Relaxed structures: MgLa2Y

One point defect at a time was put into MgLa2Y: La-on-Mg antisite; La vacancy (next to 8 La and 4 Mg); Y-on-La antisite (next to 8 La and 4 Y). The perfect cell has 32 atoms. Its lattice was held, and the atoms relaxed.

A neutral La-on-Mg antisite in MgLa2Y (P4mm), 32-atom cell, relaxed in r2SCAN:
{"group": "I4mm", "cell": {"a": 10.689, "c": 18.381}, "sites": [["La", "2a", 0, 0, 0.1314], ["La", "2a", 0, 0, 0.4196], ["La", "2a", 0, 0, 0.6359], ["La", "4b", 0, 0.5, 0.1486], ["La", "8c", 0.2483, 0.2483, 0.1393], ["La", "8d", 0, 0.2534, 0.0001], ["La", "8d", 0, 0.2712, 0.4993], ["Mg", "2a", 0, 0, 0.8832], ["Mg", "4b", 0, 0.5, 0.372], ["Mg", "8c", 0.2489, 0.2489, 0.3799], ["Y", "8d", 0, 0.246, 0.7753], ["Y", "8d", 0, 0.246, 0.2741]]}

A neutral La-on-Mg antisite in MgLa2Y (P4mm), 32-atom cell, relaxed in PBEsol:
{"group": "I4mm", "cell": {"a": 10.365, "c": 18.285}, "sites": [["La", "2a", 0, 0, 0.1337], ["La", "2a", 0, 0, 0.4107], ["La", "2a", 0, 0, 0.6357], ["La", "4b", 0, 0.5, 0.1454], ["La", "8c", 0.2494, 0.2494, 0.1389], ["La", "8d", 0, 0.2544, 0.0039], ["La", "8d", 0, 0.2622, 0.5038], ["Mg", "2a", 0, 0, 0.8839], ["Mg", "4b", 0, 0.5, 0.376], ["Mg", "8c", 0.25, 0.25, 0.3809], ["Y", "8d", 0, 0.2465, 0.7713], ["Y", "8d", 0, 0.2468, 0.2705]]}

A neutral La vacancy (next to 8 La and 4 Mg) in MgLa2Y (P4mm), 32-atom cell, relaxed in r2SCAN:
{"group": "I4mm", "cell": {"a": 10.689, "c": 18.381}, "sites": [["La", "2a", 0, 0, 0.5194], ["La", "4b", 0, 0.5, 0.489], ["La", "8c", 0.2461, 0.2461, 0.9994], ["La", "8d", 0, 0.2709, 0.6394], ["La", "8d", 0, 0.2803, 0.1425], ["Mg", "8d", 0, 0.2226, 0.8803], ["Mg", "8d", 0, 0.2267, 0.3828], ["Y", "2a", 0, 0, 0.2629], ["Y", "2a", 0, 0, 0.7574], ["Y", "4b", 0, 0.5, 0.29], ["Y", "8c", 0.2485, 0.2485, 0.2761]]}

A neutral La vacancy (next to 8 La and 4 Mg) in MgLa2Y (P4mm), 32-atom cell, relaxed in PBEsol:
{"group": "I4mm", "cell": {"a": 10.365, "c": 18.285}, "sites": [["La", "2a", 0, 0, 0.5144], ["La", "4b", 0, 0.5, 0.496], ["La", "8c", 0.2475, 0.2475, 0.0029], ["La", "8d", 0, 0.26, 0.6384], ["La", "8d", 0, 0.2659, 0.1405], ["Mg", "8d", 0, 0.23, 0.8826], ["Mg", "8d", 0, 0.2366, 0.3831], ["Y", "2a", 0, 0, 0.2678], ["Y", "2a", 0, 0, 0.7612], ["Y", "4b", 0, 0.5, 0.2811], ["Y", "8c", 0.2496, 0.2496, 0.273]]}

A neutral Y-on-La antisite (next to 8 La and 4 Y) in MgLa2Y (P4mm), 32-atom cell, relaxed in r2SCAN:
{"group": "I4mm", "cell": {"a": 10.689, "c": 18.381}, "sites": [["La", "2a", 0, 0, 0.642], ["La", "4b", 0, 0.5, 0.1386], ["La", "8c", 0.2483, 0.2483, 0.64], ["La", "8d", 0, 0.2484, 0], ["La", "8d", 0, 0.2497, 0.5004], ["Mg", "2a", 0, 0, 0.3806], ["Mg", "2a", 0, 0, 0.8789], ["Mg", "4b", 0, 0.5, 0.3819], ["Mg", "8c", 0.2496, 0.2496, 0.381], ["Y", "2a", 0, 0, 0.144], ["Y", "8d", 0, 0.2497, 0.2761], ["Y", "8d", 0, 0.2512, 0.7767]]}

A neutral Y-on-La antisite (next to 8 La and 4 Y) in MgLa2Y (P4mm), 32-atom cell, relaxed in PBEsol:
{"group": "I4mm", "cell": {"a": 10.365, "c": 18.285}, "sites": [["La", "2a", 0, 0, 0.6403], ["La", "4b", 0, 0.5, 0.139], ["La", "8c", 0.2495, 0.2495, 0.6393], ["La", "8d", 0, 0.2497, 0.0035], ["La", "8d", 0, 0.2501, 0.504], ["Mg", "2a", 0, 0, 0.3817], ["Mg", "2a", 0, 0, 0.8807], ["Mg", "4b", 0, 0.5, 0.3822], ["Mg", "8c", 0.2499, 0.2499, 0.3818], ["Y", "2a", 0, 0, 0.1426], ["Y", "8d", 0, 0.2498, 0.2726], ["Y", "8d", 0, 0.2507, 0.7728]]}
